Computed properties of PbTiCl6 (Pmma)

The starting structure is that of RuCl3 (Pmmn), with Ru replaced by equal parts of Pb and Ti in one ordered arrangement.

We optimised the atoms and lattice with plane-wave rVV10 in our DFT code, keeping the symmetry. We then ran the hybrid HSE06 (our DFT code) on the result.

Computing times, on virtual CPUs of a shared Intel Xeon (Granite Rapids) server
Method | k-points | One run
rVV10 (our DFT code) | 6×3×5 | 2.4 min on 4 CPUs
HSE06 (our DFT code) | 3×2×3 | 13 min on 8 CPUs
One run is the wall time to compute the 16-atom cell from scratch, at fixed geometry with those k-points, plus any analysis of its bands, orbitals and charges, which differs between methods.

A machine-learned potential finds that this structure, once disturbed, distorts and gains at least 57 meV per atom. The density of states is a broadened average over interpolated bands, and can be 20% or more from the value at the Fermi level itself. The spins were started parallel, and another order may lie lower. The geometry comes from the rVV10 functional, which tends to make lattice constants too large, by up to about 3%.

data_PbTiCl6
_symmetry_space_group_name_H-M 'Pmma'
_symmetry_Int_Tables_number 51
_cell_length_a 6.335
_cell_length_b 10.799
_cell_length_c 6.236
_cell_angle_alpha 90
_cell_angle_beta 90
_cell_angle_gamma 90
loop_
_atom_site_label
_atom_site_fract_x
_atom_site_fract_y
_atom_site_fract_z
Cl1 0.25 0.5 0.1337
Cl2 0.25 0.3104 0.6685
Cl3 0.25 0 0.7001
Cl4 0.25 0.149 0.1514
Ti1 0 0 0
Pb1 0 0.5 0.5

Formation energy (eV/atom): rVV10 gives −1.327
Spin moment per atom (μB): rVV10 gives 0.02, HSE06 gives 0.08
Volume per atom (Å³): rVV10 gives 26.67
Density of states within 0.4 eV of E_F (states/eV per atom): rVV10 gives 0.64

It has no band gap in rVV10, and the states at the Fermi level are mainly Cl p and Ti d. Local-orbital LDA in the program SIESTA disagrees on the volume per atom, giving 23.83 Å³. r2SCAN in our DFT code has no result, as it didn't converge within the allowed steps.